Relaxed structures: SrMg2PtIn

In SrMg2PtIn, every In atom was replaced by Zn or Cd. Each began in the structure of SrMg2PtIn, and the atoms and the lattice relaxed within its symmetry.

SrMg2PtIn (I4mm), relaxed in OFR2 (VASP):
{"group": "I4mm", "cell": {"a": 4.39, "c": 12.526}, "sites": [["In", "2a", 0, 0, 0.6151], ["Mg", "4b", 0, 0.5, 0.276], ["Pt", "2a", 0, 0, 0.3991], ["Sr", "2a", 0, 0, 0.9998]]}

SrMg2PtZn (I4mm), relaxed in PBEsol (our DFT code):
{"group": "I4mm", "cell": {"a": 4.318, "c": 12.009}, "sites": [["Mg", "4b", 0, 0.5, 0.2709], ["Pt", "2a", 0, 0, 0.4043], ["Sr", "2a", 0, 0, 0.0062], ["Zn", "2a", 0, 0, 0.6136]]}

SrMg2PtZn (I4mm), relaxed in OFR2 (VASP):
{"group": "I4mm", "cell": {"a": 4.318, "c": 11.933}, "sites": [["Mg", "4b", 0, 0.5, 0.2706], ["Pt", "2a", 0, 0, 0.4032], ["Sr", "2a", 0, 0, 0.0071], ["Zn", "2a", 0, 0, 0.6145]]}

SrMg2PtCd (I4mm), relaxed in PBEsol (our DFT code) (doubtful: two programs disagree under PBEsol):
{"group": "I4mm", "cell": {"a": 4.341, "c": 12.672}, "sites": [["Cd", "2a", 0, 0, 0.6155], ["Mg", "4b", 0, 0.5, 0.2759], ["Pt", "2a", 0, 0, 0.4003], ["Sr", "2a", 0, 0, 0.9983]]}

SrMg2PtCd (I4mm), relaxed in OFR2 (VASP):
{"group": "I4mm", "cell": {"a": 4.343, "c": 12.609}, "sites": [["Cd", "2a", 0, 0, 0.6161], ["Mg", "4b", 0, 0.5, 0.2758], ["Pt", "2a", 0, 0, 0.3989], ["Sr", "2a", 0, 0, 0.9993]]}

SrMg2PtCd (I4mm), held on the lattice of SrMg2PtIn, relaxed in r2SCAN (our DFT code):
{"group": "I4mm", "cell": {"a": 4.43, "c": 12.61}, "sites": [["Cd", "2a", 0, 0, 0.6152], ["Mg", "4b", 0, 0.5, 0.2767], ["Pt", "2a", 0, 0, 0.3971], ["Sr", "2a", 0, 0, 0.0003]]}

SrMg2PtCd (I4mm), held on the lattice of SrMg2PtIn, relaxed in PBEsol (our DFT code):
{"group": "I4mm", "cell": {"a": 4.369, "c": 12.685}, "sites": [["Cd", "2a", 0, 0, 0.6152], ["Mg", "4b", 0, 0.5, 0.2764], ["Pt", "2a", 0, 0, 0.3998], ["Sr", "2a", 0, 0, 0.9983]]}

SrMg2PtCd (I4mm), held on the lattice of SrMg2PtIn, relaxed in OFR2 (VASP):
{"group": "I4mm", "cell": {"a": 4.391, "c": 12.523}, "sites": [["Cd", "2a", 0, 0, 0.616], ["Mg", "4b", 0, 0.5, 0.2762], ["Pt", "2a", 0, 0, 0.3977], ["Sr", "2a", 0, 0, 0]]}
